Relaxed structures: CuZnO2

One point defect at a time was put into CuZnO2: Zn vacancy; Cu-on-Zn antisite. The perfect cell has 32 atoms. Its lattice was held, and the atoms relaxed.

A neutral Zn vacancy in CuZnO2 (Pmma), 32-atom cell, relaxed in PBEsol (VASP):
{"group": "Fmm2", "cell": {"a": 10.97, "b": 10.996, "c": 13.514}, "sites": [["Cu", "8b", 0.25, 0.25, 0.1403], ["Cu", "8b", 0.25, 0.25, 0.3678], ["Cu", "8c", 0, 0.2456, 0.3761], ["Cu", "8c", 0, 0.2484, 0.1113], ["O", "16e", 0.1243, 0.127, 0.1297], ["O", "16e", 0.1255, 0.1275, 0.6213], ["O", "16e", 0.1272, 0.1263, 0.8757], ["O", "16e", 0.1293, 0.1367, 0.3675], ["Zn", "4a", 0, 0, 0.1701], ["Zn", "4a", 0, 0, 0.6333], ["Zn", "4a", 0, 0, 0.8764], ["Zn", "8d", 0.2337, 0, 0.3742], ["Zn", "8d", 0.2469, 0, 0.1021]]}

A neutral Cu-on-Zn antisite in CuZnO2 (Pmma), 32-atom cell, relaxed in PBEsol (VASP):
{"group": "Fmm2", "cell": {"a": 10.97, "b": 10.996, "c": 13.514}, "sites": [["Cu", "4a", 0, 0, 0.3771], ["Cu", "8b", 0.25, 0.25, 0.1378], ["Cu", "8b", 0.25, 0.25, 0.387], ["Cu", "8c", 0, 0.249, 0.1135], ["Cu", "8c", 0, 0.2495, 0.8638], ["O", "16e", 0.1231, 0.1247, 0.3692], ["O", "16e", 0.1244, 0.1264, 0.1276], ["O", "16e", 0.1252, 0.1272, 0.879], ["O", "16e", 0.1256, 0.1269, 0.6238], ["Zn", "4a", 0, 0, 0.1685], ["Zn", "4a", 0, 0, 0.6399], ["Zn", "4a", 0, 0, 0.9093], ["Zn", "8d", 0.2479, 0, 0.1001], ["Zn", "8d", 0.2483, 0, 0.8511]]}
